Relaxed structures: MgLa2O4

Shear strain was applied to MgLa2O4 between [110] and [001]. The strain is the decrease of the right angle between them, in hundredths of a radian. Indices refer to the conventional cell of the ordered crystal (I4/mmm). Only the atoms relaxed in the strained cells.

MgLa2O4 (I4/mmm), +0.75% shear strain between [110] and [001], relaxed in PBEsol (VASP):
{"group": "C2/m", "cell": {"a": 5.477, "b": 5.477, "c": 6.766, "beta": 113.44}, "sites": [["La", "4i", 0.1362, 0.5, 0.2736], ["Mg", "2a", 0, 0, 0], ["O", "4e", 0.25, 0.25, 0], ["O", "4i", 0.1776, 0, 0.3552]]}

MgLa2O4 (I4/mmm), +1.5% shear strain between [110] and [001], relaxed in PBEsol (VASP):
{"group": "C2/m", "cell": {"a": 5.477, "b": 5.477, "c": 6.748, "beta": 113.08}, "sites": [["La", "4i", 0.1351, 0.5, 0.2736], ["Mg", "2a", 0, 0, 0], ["O", "4e", 0.25, 0.25, 0], ["O", "4i", 0.1782, 0, 0.3553]]}

MgLa2O4 (I4/mmm), +2.25% shear strain between [110] and [001], relaxed in PBEsol (VASP):
{"group": "C2/m", "cell": {"a": 5.478, "b": 5.477, "c": 6.729, "beta": 112.72}, "sites": [["La", "4i", 0.1342, 0.5, 0.2736], ["Mg", "2a", 0, 0, 0], ["O", "4e", 0.25, 0.25, 0], ["O", "4i", 0.1786, 0, 0.3553]]}
